Relaxed structures: SnGe2Si3N8

A uniaxial stress strained SnGe2Si3N8 along [001]. Positive strain is tensile. Indices refer to the conventional cell of the ordered crystal (Pm). The atoms and the rest of the lattice relaxed, so that the only stress is the imposed one.

SnGe2Si3N8 (Pm), relaxed in PBE:
{"group": "Pm", "cell": {"a": 7.926, "b": 3.068, "c": 8.069, "beta": 119.31}, "sites": [["Ge", "1a", 0.772, 0, 0.597], ["Ge", "1b", 0.2351, 0.5, 0.4234], ["N", "1a", 0.0375, 0, 0.6781], ["N", "1a", 0.3203, 0, 0.3659], ["N", "1a", 0.6679, 0, 0.9729], ["N", "1a", 0.6874, 0, 0.3357], ["N", "1b", 0.2714, 0.5, 0.9942], ["N", "1b", 0.3445, 0.5, 0.6872], ["N", "1b", 0.7068, 0.5, 0.6873], ["N", "1b", 0.9627, 0.5, 0.2836], ["Si", "1a", 0.8309, 0, 0.226], ["Si", "1b", 0.1673, 0.5, 0.7536], ["Si", "1b", 0.5971, 0.5, 0.8333], ["Sn", "1a", 0.3991, 0, 0.162]]}

SnGe2Si3N8 (Pm), -2% uniaxial strain along [001], relaxed in PBE:
{"group": "Pm", "cell": {"a": 7.908, "b": 3.073, "c": 7.937, "beta": 118.53}, "sites": [["Ge", "1a", 0.6005, 0, 0.7742], ["Ge", "1b", 0.4193, 0.5, 0.234], ["N", "1a", 0.3374, 0, 0.6911], ["N", "1a", 0.3662, 0, 0.3225], ["N", "1a", 0.6804, 0, 0.0371], ["N", "1a", 0.9718, 0, 0.6618], ["N", "1b", 0.2785, 0.5, 0.9636], ["N", "1b", 0.6865, 0.5, 0.3419], ["N", "1b", 0.6886, 0.5, 0.7066], ["N", "1b", 0.9982, 0.5, 0.2705], ["Si", "1a", 0.2242, 0, 0.833], ["Si", "1b", 0.755, 0.5, 0.1657], ["Si", "1b", 0.8316, 0.5, 0.5914], ["Sn", "1a", 0.1618, 0, 0.4066]]}

SnGe2Si3N8 (Pm), -1% uniaxial strain along [001], relaxed in PBE:
{"group": "Pm", "cell": {"a": 7.931, "b": 3.071, "c": 7.989, "beta": 118.92}, "sites": [["Ge", "1a", 0.773, 0, 0.5987], ["Ge", "1b", 0.2346, 0.5, 0.4215], ["N", "1a", 0.0373, 0, 0.6791], ["N", "1a", 0.3214, 0, 0.3661], ["N", "1a", 0.6649, 0, 0.9723], ["N", "1a", 0.6892, 0, 0.3365], ["N", "1b", 0.2707, 0.5, 0.9961], ["N", "1b", 0.3433, 0.5, 0.6869], ["N", "1b", 0.7067, 0.5, 0.6879], ["N", "1b", 0.9632, 0.5, 0.2812], ["Si", "1a", 0.832, 0, 0.2251], ["Si", "1b", 0.1665, 0.5, 0.7542], ["Si", "1b", 0.5944, 0.5, 0.8325], ["Sn", "1a", 0.4028, 0, 0.162]]}

SnGe2Si3N8 (Pm), +1% uniaxial strain along [001], relaxed in PBE:
{"group": "Pm", "cell": {"a": 7.92, "b": 3.065, "c": 8.072, "beta": 118.73}, "sites": [["Ge", "1a", 0.8246, 0, 0.5955], ["Ge", "1b", 0.1896, 0.5, 0.4252], ["N", "1a", 0.0463, 0, 0.3657], ["N", "1a", 0.3026, 0, 0.9734], ["N", "1a", 0.6395, 0, 0.6772], ["N", "1a", 0.6494, 0, 0.335], ["N", "1b", 0.3236, 0.5, 0.2858], ["N", "1b", 0.3417, 0.5, 0.6873], ["N", "1b", 0.7202, 0.5, 0.9924], ["N", "1b", 0.9797, 0.5, 0.6868], ["Si", "1a", 0.397, 0, 0.2267], ["Si", "1b", 0.2342, 0.5, 0.834], ["Si", "1b", 0.585, 0.5, 0.7531], ["Sn", "1a", 0.7665, 0, 0.1619]]}

SnGe2Si3N8 (Pm), +2% uniaxial strain along [001], relaxed in PBE:
{"group": "Pm", "cell": {"a": 7.916, "b": 3.062, "c": 8.064, "beta": 118.0}, "sites": [["Ge", "1a", 0.8242, 0, 0.594], ["Ge", "1b", 0.1907, 0.5, 0.4268], ["N", "1a", 0.047, 0, 0.3655], ["N", "1a", 0.3004, 0, 0.9739], ["N", "1a", 0.6385, 0, 0.6765], ["N", "1a", 0.6505, 0, 0.3344], ["N", "1b", 0.3263, 0.5, 0.2878], ["N", "1b", 0.3408, 0.5, 0.6874], ["N", "1b", 0.7177, 0.5, 0.9908], ["N", "1b", 0.9791, 0.5, 0.6865], ["Si", "1a", 0.3989, 0, 0.2274], ["Si", "1b", 0.2324, 0.5, 0.8347], ["Si", "1b", 0.5837, 0.5, 0.7527], ["Sn", "1a", 0.7699, 0, 0.1616]]}

SnGe2Si3N8 (Pm), +2% uniaxial strain along [001], other dimensions held, relaxed in PBE:
{"group": "Pm", "cell": {"a": 7.964, "b": 3.068, "c": 8.125, "beta": 118.47}, "sites": [["Ge", "1a", 0.8235, 0, 0.5953], ["Ge", "1b", 0.1914, 0.5, 0.4251], ["N", "1a", 0.048, 0, 0.3633], ["N", "1a", 0.3013, 0, 0.9727], ["N", "1a", 0.6409, 0, 0.6799], ["N", "1a", 0.6501, 0, 0.3354], ["N", "1b", 0.3259, 0.5, 0.2863], ["N", "1b", 0.3409, 0.5, 0.6863], ["N", "1b", 0.7141, 0.5, 0.9929], ["N", "1b", 0.9793, 0.5, 0.6854], ["Si", "1a", 0.3983, 0, 0.226], ["Si", "1b", 0.2332, 0.5, 0.8331], ["Si", "1b", 0.5844, 0.5, 0.7547], ["Sn", "1a", 0.7687, 0, 0.1636]]}
